Relaxed structures: PbSe2

In PbSe2, one Pb atom in 8 was replaced by Zr or Hf. All runs used one cell of 24 atoms, in which the atoms and the lattice relaxed.

PbSe2 (I4/mcm), relaxed in SCAN+rVV10 (VASP):
{"group": "I4/mcm", "cell": {"a": 6.442, "c": 7.746}, "sites": [["Pb", "4a", 0, 0, 0.25], ["Se", "8h", 0.1305, 0.3695, 0.5]]}

PbSe2 (I4/mcm), relaxed in optB88-vdW (CP2K):
{"group": "I4/mcm", "cell": {"a": 6.547, "c": 7.977}, "sites": [["Pb", "4a", 0, 0, 0.25], ["Se", "8h", 0.1314, 0.3686, 0.5]]}

Zr substituting for Pb in PbSe2 (I4/mcm), 1 in 8, relaxed in r2SCAN (our DFT code):
{"group": "I422", "cell": {"a": 9.095, "c": 15.341}, "sites": [["Pb", "2b", 0, 0, 0.5], ["Pb", "4c", 0, 0.5, 0], ["Pb", "4d", 0, 0.5, 0.25], ["Pb", "4e", 0, 0, 0.2535], ["Se", "16k", 0.1144, 0.255, 0.3762], ["Se", "16k", 0.1164, 0.2205, 0.8878], ["Zr", "2a", 0, 0, 0]]}

Zr substituting for Pb in PbSe2 (I4/mcm), 1 in 8, relaxed in PBEsol (our DFT code):
{"group": "I422", "cell": {"a": 8.958, "c": 15.197}, "sites": [["Pb", "2b", 0, 0, 0.5], ["Pb", "4c", 0, 0.5, 0], ["Pb", "4d", 0, 0.5, 0.25], ["Pb", "4e", 0, 0, 0.254], ["Se", "16k", 0.1126, 0.2529, 0.3762], ["Se", "16k", 0.1131, 0.2207, 0.8882], ["Zr", "2a", 0, 0, 0]]}

Zr substituting for Pb in PbSe2 (I4/mcm), 1 in 8, relaxed in SCAN+rVV10 (VASP):
{"group": "I422", "cell": {"a": 9.054, "c": 15.206}, "sites": [["Pb", "2b", 0, 0, 0.5], ["Pb", "4c", 0, 0.5, 0], ["Pb", "4d", 0, 0.5, 0.25], ["Pb", "4e", 0, 0, 0.2545], ["Se", "16k", 0.1147, 0.2547, 0.3762], ["Se", "16k", 0.1156, 0.2208, 0.8874], ["Zr", "2a", 0, 0, 0]]}

Zr substituting for Pb in PbSe2 (I4/mcm), 1 in 8, relaxed in HSE06 (VASP):
{"group": "I422", "cell": {"a": 9.052, "c": 15.32}, "sites": [["Pb", "2b", 0, 0, 0.5], ["Pb", "4c", 0, 0.5, 0], ["Pb", "4d", 0, 0.5, 0.25], ["Pb", "4e", 0, 0, 0.252], ["Se", "16k", 0.1154, 0.2553, 0.3763], ["Se", "16k", 0.1175, 0.2209, 0.8882], ["Zr", "2a", 0, 0, 0]]}

Zr substituting for Pb in PbSe2 (I4/mcm), 1 in 8, relaxed in optB88-vdW (CP2K):
{"group": "I422", "cell": {"a": 9.194, "c": 15.66}, "sites": [["Pb", "2b", 0, 0, 0.5], ["Pb", "4c", 0, 0.5, 0], ["Pb", "4d", 0, 0.5, 0.25], ["Pb", "4e", 0, 0, 0.2532], ["Se", "16k", 0.1127, 0.2543, 0.3761], ["Se", "16k", 0.1143, 0.2192, 0.8888], ["Zr", "2a", 0, 0, 0]]}

Hf substituting for Pb in PbSe2 (I4/mcm), 1 in 8, relaxed in r2SCAN (our DFT code):
{"group": "I422", "cell": {"a": 9.086, "c": 15.347}, "sites": [["Hf", "2a", 0, 0, 0], ["Pb", "2b", 0, 0, 0.5], ["Pb", "4c", 0, 0.5, 0], ["Pb", "4d", 0, 0.5, 0.25], ["Pb", "4e", 0, 0, 0.2539], ["Se", "16k", 0.1144, 0.2554, 0.3762], ["Se", "16k", 0.1154, 0.2183, 0.8889]]}

Hf substituting for Pb in PbSe2 (I4/mcm), 1 in 8, relaxed in PBEsol (our DFT code):
{"group": "I422", "cell": {"a": 8.954, "c": 15.197}, "sites": [["Hf", "2a", 0, 0, 0], ["Pb", "2b", 0, 0, 0.5], ["Pb", "4c", 0, 0.5, 0], ["Pb", "4d", 0, 0.5, 0.25], ["Pb", "4e", 0, 0, 0.2545], ["Se", "16k", 0.1123, 0.219, 0.889], ["Se", "16k", 0.1127, 0.2531, 0.3762]]}

Hf substituting for Pb in PbSe2 (I4/mcm), 1 in 8, relaxed in SCAN+rVV10 (VASP):
{"group": "I422", "cell": {"a": 9.039, "c": 15.215}, "sites": [["Hf", "2a", 0, 0, 0], ["Pb", "2b", 0, 0, 0.5], ["Pb", "4c", 0, 0.5, 0], ["Pb", "4d", 0, 0.5, 0.25], ["Pb", "4e", 0, 0, 0.2548], ["Se", "16k", 0.1143, 0.2177, 0.8888], ["Se", "16k", 0.1148, 0.2551, 0.3762]]}

Hf substituting for Pb in PbSe2 (I4/mcm), 1 in 8, relaxed in HSE06 (VASP):
{"group": "I422", "cell": {"a": 9.05, "c": 15.304}, "sites": [["Hf", "2a", 0, 0, 0], ["Pb", "2b", 0, 0, 0.5], ["Pb", "4c", 0, 0.5, 0], ["Pb", "4d", 0, 0.5, 0.25], ["Pb", "4e", 0, 0, 0.2534], ["Se", "16k", 0.1159, 0.2189, 0.8887], ["Se", "16k", 0.1163, 0.2556, 0.3767]]}

Hf substituting for Pb in PbSe2 (I4/mcm), 1 in 8, relaxed in optB88-vdW (CP2K):
{"group": "I422", "cell": {"a": 9.189, "c": 15.661}, "sites": [["Hf", "2a", 0, 0, 0], ["Pb", "2b", 0, 0, 0.5], ["Pb", "4c", 0, 0.5, 0], ["Pb", "4d", 0, 0.5, 0.25], ["Pb", "4e", 0, 0, 0.2539], ["Se", "16k", 0.1129, 0.2548, 0.3762], ["Se", "16k", 0.1133, 0.2168, 0.8898]]}
